Computed properties of Ti3VO6 (R3)

The starting structure is that of Ti2O3 (R-3c), with 1/4 of the Ti replaced by V in one ordered arrangement.

How was it computed?
VASP relaxed the cell in PBEsol, with PBE PAW potentials (O, Ti_sv, V_sv), a 520 eV cutoff, Gaussian smearing of 0.1 eV. A copy was also relaxed with the machine-learned potential MACE-MPA-0.

Computing times, on virtual CPUs of a shared server
Method | k-points | One run
PBEsol (VASP) | 7×7×7 | 2.9 min on 4 CPUs
MACE-MPA-0 | n/a | under 1 s on 1 CPU
One run is the wall time to compute the 10-atom cell from scratch, at fixed geometry with those k-points, plus any analysis of its bands, orbitals and charges, which differs between methods.

The density of states is a broadened average over interpolated bands, and can be 20% or more from the value at the Fermi level itself. The orbitals' densities at the program's own Fermi level add up to more than the PBEsol density of states. Two such values in three are over 10% too low, and some by half. PBEsol often misses the gap of magnetic compounds like this one. The spins were started parallel, and another order may lie lower.

Where are the atoms?
The crystal is trigonal (R3). Its primitive cell in POSCAR format:
Ti3VO6
1.0
2.5002 -1.4435 4.653
0 2.8869 4.653
-2.5002 -1.4435 4.653
O Ti V
6 3 1
Direct
0.7524 0.0628 0.4351
0.0628 0.4351 0.7524
0.4351 0.7524 0.0628
0.2464 0.9381 0.5633
0.9381 0.5633 0.2464
0.5633 0.2464 0.9381
0.8465 0.8465 0.8465
0.3449 0.3449 0.3449
0.1534 0.1534 0.1534
0.6571 0.6571 0.6571

What does the calculation predict?
Property | PBEsol | MACE-MPA-0
Formation energy (eV/atom) | −2.889 | n/a
Spin moment per atom (μB) | 0.10 | n/a
Volume per atom (Å³) | 10.08 | 10.69
Bulk modulus (GPa) | n/a | 206
Density of states at E_F (states/eV per atom) | 0.28 | n/a

It has no band gap in PBEsol, and the states at the Fermi level are mainly Ti d.

What is known of its stability?
At 0 K, MACE-MPA-0 finds no imaginary vibration in a supercell of 80 atoms.